Monoclinic Sr2LuWO6 from first principles

The starting structure is a calculated one, made by putting other elements into a structure from the Materials Project or the Crystallography Open Database and relaxing it with the learned potential PET-OMat.

Our DFT code relaxed the cell in r2SCAN, with our DFT code's soft PAW datasets, plane waves to 500 eV, Gaussian smearing of 0.1 eV. A copy was also relaxed with the hybrid HSE06 (our DFT code) and PBEsol (our DFT code).

Computing times, on virtual CPUs of a shared AMD EPYC server
Method | k-points | One run
r2SCAN (our DFT code) | 7×7×7 | 86 s on 1 CPU
PBEsol (our DFT code) | 7×7×7 | 54 s on 1 CPU
r2SCAN+D3(BJ) (our DFT code) | 7×7×7 | 62 s on 1 CPU
MS1 (VASP) | 7×7×7 | not given
HSE06 (our DFT code) | 7×7×7 | 63 s on 6 CPUs
HSE12 (our DFT code) | 7×7×7 | 84 s on 6 CPUs
One run is the wall time to compute the 10-atom cell from scratch, at fixed geometry with those k-points, plus any analysis of its bands, orbitals and charges, which differs between methods.

HSE06 tends to make a metal's bands too wide and its moments too large, so a GGA is often nearer to measurement. The density of states is a broadened average over interpolated bands, and can be 20% or more from the value at the Fermi level itself. The k-mesh alone can make changes of about 3% in the density of states, so its trend here is hardly resolved.

The crystal is monoclinic, C2/m (No. 12), with a = 9.938 Å, b = 5.764 Å, c = 5.809 Å, β = 125.3°. Its sites are O 4i (0.264, 0, 0.193), 8j (0.038, 0.261, 0.303); Sr 4i (0.248, 0, 0.740); Lu 2a (0, 0, 0); W 2d (0, 1/2, 1/2).

Formation energy (eV/atom): r2SCAN gives −3.108, HSE06 gives −2.866, PBEsol gives −2.934
Volume per atom (Å³): r2SCAN gives 13.58, HSE06 gives 13.58, PBEsol gives 13.41
Bulk modulus (GPa): HSE06 gives 157, PBEsol gives 156
Density of states at E_F (states/eV per atom): r2SCAN gives 0.35, HSE06 gives 0.30, PBEsol gives 0.33
Shear modulus (GPa): HSE06 gives 52, PBEsol gives 58
Debye temperature from elasticity (K): HSE06 gives 366, PBEsol gives 383

It has no band gap in r2SCAN, and the states at the Fermi level are mainly W d. It has none in HSE06 or HSE12 either.

At 0 K, r2SCAN finds no imaginary vibration at the zone centre, though the machine-learned potential PET-OMAD-S finds it unstable, with imaginary vibration in a supercell of 80 atoms (down to 53i cm⁻¹).